Relaxed structures: TiTaNbC3

Films of TiTaNbC3 with (010) faces were cut to different thicknesses. Each has the bulk's composition, and bare surfaces. Indices refer to the conventional cell of the ordered crystal (Imm2). The in-plane lattice was held at the bulk's, and all atoms relaxed.

The (010) surface of TiTaNbC3 (Imm2), 4.4 Å film, relaxed in PBE (GPAW):
12
Lattice="9.4073 0 0 0 3.1371 0 0 0 15.2174" pbc="T T F"
C 0.012 0 6.43
C 3.15 0 6.508
C 6.245 0 6.503
Ta 1.557 1.569 6.608
Ti 4.697 1.569 6.602
Nb 7.856 1.569 6.583
Nb 3.153 0 8.635
Ta 6.261 0 8.609
Ti 9.401 0 8.615
C 1.541 1.569 8.714
C 7.854 1.569 8.709
C 4.716 1.569 8.787

The (010) surface of TiTaNbC3 (Imm2), 6.7 Å film, relaxed in PBE (GPAW):
18
Lattice="9.4073 0 0 0 3.1371 0 0 0 17.4348" pbc="T T F"
C 0.012 0 6.457
C 3.146 0 6.452
C 6.248 0 6.466
Ta 1.572 1.569 6.642
Ti 4.703 1.569 6.607
Nb 7.838 1.569 6.639
Nb 3.181 0 8.717
Ta 6.233 0 8.717
Ti 9.4 0 8.717
C 1.539 1.569 8.717
C 4.715 1.569 8.717
C 7.857 1.569 8.717
Ta 1.572 1.569 10.793
Ti 4.703 1.569 10.828
Nb 7.838 1.569 10.796
C 0.012 0 10.978
C 3.146 0 10.982
C 6.248 0 10.968

The (010) surface of TiTaNbC3 (Imm2), 8.9 Å film, relaxed in PBE (GPAW):
24
Lattice="9.4073 0 0 0 3.1371 0 0 0 19.6522" pbc="T T F"
C 0.014 0 6.443
C 3.149 0 6.476
C 6.247 0 6.482
Ta 1.574 1.569 6.631
Ti 4.698 1.569 6.617
Nb 7.84 1.569 6.618
C 1.533 1.569 8.679
C 4.718 1.569 8.701
C 7.86 1.569 8.664
Nb 3.174 0 8.78
Ta 6.243 0 8.761
Ti 9.396 0 8.759
Ta 1.54 1.569 10.891
Ti 4.692 1.569 10.893
Nb 7.877 1.569 10.872
C 0.014 0 10.951
C 3.156 0 10.988
C 6.236 0 10.973
Nb 3.136 0 13.034
Ta 6.278 0 13.021
Ti 9.402 0 13.036
C 1.543 1.569 13.17
C 4.717 1.569 13.209
C 7.852 1.569 13.176
